Relaxed structures: RhCu

The crystal structure of RhCu at 12 GPa was changed from Cmmm to CuPt type or CsCl type. The composition was held, and the atoms and the lattice relaxed at 12 GPa within each structure's symmetry.

RhCu (Cmmm), at 12 GPa, relaxed in LDA (GPAW):
{"group": "Cmmm", "cell": {"a": 2.614, "b": 4.34, "c": 4.222}, "sites": [["Cu", "2a", 0, 0, 0], ["Rh", "2c", 0, 0.5, 0.5]]}

RhCu (R-3m), at 12 GPa, relaxed in r2SCAN (VASP):
{"group": "R-3m", "cell": {"a": 2.61, "c": 12.446}, "sites": [["Cu", "3a", 0, 0, 0], ["Rh", "3b", 0, 0, 0.5]]}

RhCu (R-3m), at 12 GPa, relaxed in PBE (ABINIT):
{"group": "R-3m", "cell": {"a": 2.628, "c": 12.57}, "sites": [["Cu", "3a", 0, 0, 0], ["Rh", "3b", 0, 0, 0.5]]}

RhCu (R-3m), at 12 GPa, relaxed in LDA (GPAW):
{"group": "R-3m", "cell": {"a": 2.579, "c": 12.307}, "sites": [["Cu", "3a", 0, 0, 0], ["Rh", "3b", 0, 0, 0.5]]}

RhCu (Pm-3m), at 12 GPa, relaxed in r2SCAN (VASP):
{"group": "Pm-3m", "cell": {"a": 2.895}, "sites": [["Cu", "1a", 0, 0, 0], ["Rh", "1b", 0.5, 0.5, 0.5]]}

RhCu (Pm-3m), at 12 GPa, relaxed in LDA (GPAW):
{"group": "Pm-3m", "cell": {"a": 2.862}, "sites": [["Cu", "1a", 0, 0, 0], ["Rh", "1b", 0.5, 0.5, 0.5]]}
